Tetragonal InAl2As2Sb from first principles

InAl2As2Sb was modelled from InAl2P2Sb (I-4m2; itself made from AlP by substitution) by replacing P by As.

The geometry is from PBEsol (VASP, 520 eV cutoff) under symmetry constraints. Single-point runs followed with G0W0@PBE (VASP).

Computing times, on virtual CPUs of a shared server
Method | k-points | One run
PBEsol (VASP) | 7×7×7 | not given
rSCAN (GPAW) | 7×7×7 | 11 min on 8 CPUs
HSE06 (PySCF) | 4×4×4 | not given
G0W0@PBE (VASP) | 3×3×3 | not given
One run is the wall time to compute the 6-atom cell from scratch, at fixed geometry with those k-points, plus any analysis of its bands, orbitals and charges, which differs between methods.

The G0W0@PBE gap is rough, as its k-mesh is coarse. For the thermal conductivity, force constants were fitted to randomly displaced supercells, with k-meshes of their own, for the phonons' Boltzmann equation with three-phonon, four-phonon and isotope scattering. The crystal is perfect, ordered and at its 0 K volume, and conduction by electrons is left out. With PBEsol, half of 51 measured crystals came within a fifth and nine in ten within a factor of 1.7, not counting the softest and most anharmonic, for which no value is given. A random alloy can conduct several times less than an ordered one. A learned potential lacks long-range dipole forces, and is typically 10 to 25% from DFT.

data_InAl2As2Sb
_symmetry_space_group_name_H-M 'I-4m2'
_symmetry_Int_Tables_number 119
_cell_length_a 4.224
_cell_length_b 4.224
_cell_length_c 17.946
_cell_angle_alpha 90
_cell_angle_beta 90
_cell_angle_gamma 90
loop_
_atom_site_label
_atom_site_fract_x
_atom_site_fract_y
_atom_site_fract_z
Al1 0 0 0.1617
As1 0.5 0 0.0875
In1 0 0 0.5
Sb1 0 0.5 0.25

Property | Method and value
Band gap (eV) | PBEsol gives 0.62, G0W0@PBE gives 1.38
Formation energy (eV/atom) | PBEsol gives −0.227
Volume per atom (Å³) | PBEsol gives 26.69
Mean lattice thermal conductivity at 300 K (W/(m K)) | PBEsol gives 19.8

In PBEsol the gap is direct; the valence edge is mainly As p and Sb p; the conduction edge is mainly As s and Al s.

At 0 K, PBEsol finds no imaginary vibration at the zone centre.